Relaxed structures: MoO3

One point defect at a time was put into MoO3: O vacancy (next to 1 Mo); Mo vacancy; F interstitial. The perfect cell has 32 atoms. Its lattice was held, and the atoms relaxed.

MoO3 (Pnna), relaxed in PBEsol:
{"group": "Pnna", "cell": {"a": 5.57, "b": 7.223, "c": 5.463}, "sites": [["Mo", "4d", 0.1704, 0.75, 0.75], ["O", "4c", 0.25, 0, 0.6939], ["O", "8e", 0.0255, 0.2193, 0.0062]]}

A neutral O vacancy (next to 1 Mo) in MoO3 (Pnna), 32-atom cell, relaxed in PBEsol:
31
Lattice="-0.0217 5.463 5.5698 -0.0217 -5.463 5.5698 7.2226 -5.463 0.0281" pbc="T T T"
O 5.601 -4.456 0.854
O 3.639 -2.742 1.949
Mo 7.191 -7.028 3.13
O 5.426 -6.561 3.095
O 1.741 -1.132 3.059
O 5.379 -1.437 3.333
Mo 3.574 -1.356 3.641
O 7.185 -2.799 4.416
O 7.182 -8.227 4.477
O -0.015 -0.017 4.542
O 3.277 -2.714 4.728
O 3.486 -5.493 4.792
O 3.63 -0.025 4.792
Mo 7.186 -4.061 5.639
Mo 7.184 -9.602 5.696
O 5.321 -4.007 5.939
O 1.822 1.49 5.945
O 1.559 -4.427 6.424
Mo 3.567 -4.122 6.434
Mo 3.575 1.342 6.436
O 7.16 -8.034 7.159
O 7.158 -2.571 7.249
O 7.183 -5.389 7.331
O 3.55 -2.741 7.514
O 3.726 -5.429 7.572
O 3.396 0.035 7.57
Mo 7.173 -6.799 8.418
O 1.767 -1.47 8.868
Mo 3.564 -1.358 9.21
O -0.036 0.035 10.038
O 3.863 -2.715 10.299

A neutral Mo vacancy in MoO3 (Pnna), 32-atom cell, relaxed in PBEsol:
31
Lattice="-0.0217 5.463 5.5698 -0.0217 -5.463 5.5698 7.2226 -5.463 0.0281" pbc="T T T"
O 0.198 0.205 1.86
O 3.835 -2.735 2.011
Mo 7.173 -6.668 2.772
O 1.636 -1.737 3.322
O 5.385 -6.688 3.387
O 5.331 -1.002 3.424
Mo 3.511 -1.41 3.678
O 6.95 -2.803 4.418
O 0.096 -0.01 4.623
O 3.33 -5.428 4.76
O 3.699 -2.755 4.787
O 3.228 -0.088 4.762
O 0.715 -5.372 4.99
O 0.705 -4.127 4.985
Mo 0.042 1.438 5.607
O 1.578 -3.515 5.738
O 5.286 1.115 5.868
O 1.738 1.692 6.01
O 5.344 -4.37 6.179
Mo 3.622 -4.176 6.436
Mo 3.713 1.36 6.452
O 6.821 -7.825 7.086
O 6.924 -2.464 7.139
O 3.232 -5.487 7.518
O 3.549 -2.807 7.517
O 0.068 0.24 7.487
O 3.444 0 7.567
Mo 7.066 -6.754 8.346
O 1.65 -1.527 8.812
Mo 3.491 -1.324 9.209
O 3.587 -2.659 10.309

A neutral F interstitial in MoO3 (Pnna), 32-atom cell, spin-polarized, relaxed in PBEsol:
33
Lattice="-0.0217 5.463 5.5698 -0.0217 -5.463 5.5698 7.2226 -5.463 0.0281" pbc="T T T"
O 5.421 -4.313 0.492
O 0.121 0.005 1.727
O 3.81 -2.712 2.026
Mo 7.191 -6.839 2.796
O 5.342 -6.725 3.159
O 5.367 -1.023 3.228
O 1.769 -1.549 3.265
Mo 3.584 -1.317 3.711
F 1.402 1.344 3.868
O 7.037 -8.287 4.442
O 6.816 -2.67 4.522
O 7.012 -5.653 4.623
O 3.503 -5.507 4.802
O 3.755 -2.699 4.756
O 3.425 -0.037 4.868
Mo 0.143 1.379 5.345
Mo 0.009 -4.104 5.571
O 1.796 -3.889 5.977
O 5.433 -4.24 6.075
O 1.777 1.641 6.203
Mo 3.663 -4.098 6.452
Mo 3.617 1.391 6.532
O 7.053 -2.675 7.222
O 0.124 0.017 7.249
O 7.027 -8.115 7.259
O 3.678 -2.731 7.549
O 3.422 -5.417 7.566
O 3.436 0.06 7.633
Mo 7.149 -6.775 8.359
O 1.731 -1.541 8.841
Mo 3.534 -1.401 9.267
O 0.11 -0.011 10.08
O 3.691 -2.73 10.372
